Relaxed structures: Ni3In

Hydrostatic pressure was applied to Ni3In. The atoms and the lattice relaxed at each pressure.

Ni3In (P63/mmc), spin-polarized, relaxed in r2SCAN (our DFT code):
{"group": "P6_3/mmc", "cell": {"a": 5.288, "c": 4.185}, "sites": [["In", "2d", "1/3", "2/3", 0.75], ["Ni", "6h", 0.156, 0.312, 0.25]]}

Ni3In (P63/mmc), spin-polarized, relaxed in HSE06 (our DFT code) (doubtful):
{"group": "P6_3/mmc", "cell": {"a": 5.345, "c": 4.247}, "sites": [["In", "2d", "1/3", "2/3", 0.75], ["Ni", "6h", 0.1551, 0.3103, 0.25]]}

Ni3In (P63/mmc), at 4 GPa, spin-polarized, relaxed in r2SCAN (our DFT code):
{"group": "P6_3/mmc", "cell": {"a": 5.245, "c": 4.159}, "sites": [["In", "2d", "1/3", "2/3", 0.75], ["Ni", "6h", 0.1566, 0.3131, 0.25]]}

Ni3In (P63/mmc), at 4 GPa, spin-polarized, relaxed in PBEsol (VASP):
{"group": "P6_3/mmc", "cell": {"a": 5.225, "c": 4.14}, "sites": [["In", "2d", "1/3", "2/3", 0.75], ["Ni", "6h", 0.157, 0.314, 0.25]]}

Ni3In (P63/mmc), at 4 GPa, spin-polarized, relaxed in HSE06 (our DFT code) (doubtful):
{"group": "P6_3/mmc", "cell": {"a": 5.293, "c": 4.21}, "sites": [["In", "2d", "1/3", "2/3", 0.75], ["Ni", "6h", 0.1558, 0.3115, 0.25]]}

Ni3In (P63/mmc), at 8 GPa, spin-polarized, relaxed in r2SCAN (our DFT code):
{"group": "P6_3/mmc", "cell": {"a": 5.207, "c": 4.135}, "sites": [["In", "2d", "1/3", "2/3", 0.75], ["Ni", "6h", 0.157, 0.314, 0.25]]}

Ni3In (P63/mmc), at 8 GPa, spin-polarized, relaxed in PBEsol (VASP):
{"group": "P6_3/mmc", "cell": {"a": 5.188, "c": 4.117}, "sites": [["In", "2d", "1/3", "2/3", 0.75], ["Ni", "6h", 0.1574, 0.3148, 0.25]]}

Ni3In (P63/mmc), at 8 GPa, spin-polarized, relaxed in HSE06 (our DFT code) (doubtful):
{"group": "P6_3/mmc", "cell": {"a": 5.247, "c": 4.177}, "sites": [["In", "2d", "1/3", "2/3", 0.75], ["Ni", "6h", 0.1564, 0.3128, 0.25]]}

Ni3In (P63/mmc), at 12 GPa, spin-polarized, relaxed in r2SCAN (our DFT code):
{"group": "P6_3/mmc", "cell": {"a": 5.173, "c": 4.113}, "sites": [["In", "2d", "1/3", "2/3", 0.75], ["Ni", "6h", 0.1573, 0.3147, 0.25]]}

Ni3In (P63/mmc), at 12 GPa, spin-polarized, relaxed in PBEsol (VASP):
{"group": "P6_3/mmc", "cell": {"a": 5.155, "c": 4.097}, "sites": [["In", "2d", "1/3", "2/3", 0.75], ["Ni", "6h", 0.1577, 0.3155, 0.25]]}

Ni3In (P63/mmc), at 12 GPa, spin-polarized, relaxed in HSE06 (our DFT code) (doubtful):
{"group": "P6_3/mmc", "cell": {"a": 5.208, "c": 4.149}, "sites": [["In", "2d", "1/3", "2/3", 0.75], ["Ni", "6h", 0.1569, 0.3137, 0.25]]}

Ni3In (P63/mmc), at 16 GPa, spin-polarized, relaxed in r2SCAN (our DFT code):
{"group": "P6_3/mmc", "cell": {"a": 5.142, "c": 4.092}, "sites": [["In", "2d", "1/3", "2/3", 0.75], ["Ni", "6h", 0.1576, 0.3153, 0.25]]}

Ni3In (P63/mmc), at 16 GPa, spin-polarized, relaxed in PBEsol (VASP):
{"group": "P6_3/mmc", "cell": {"a": 5.124, "c": 4.077}, "sites": [["In", "2d", "1/3", "2/3", 0.75], ["Ni", "6h", 0.158, 0.316, 0.25]]}

Ni3In (P63/mmc), at 16 GPa, spin-polarized, relaxed in HSE06 (our DFT code) (doubtful):
{"group": "P6_3/mmc", "cell": {"a": 5.173, "c": 4.124}, "sites": [["In", "2d", "1/3", "2/3", 0.75], ["Ni", "6h", 0.1573, 0.3145, 0.25]]}
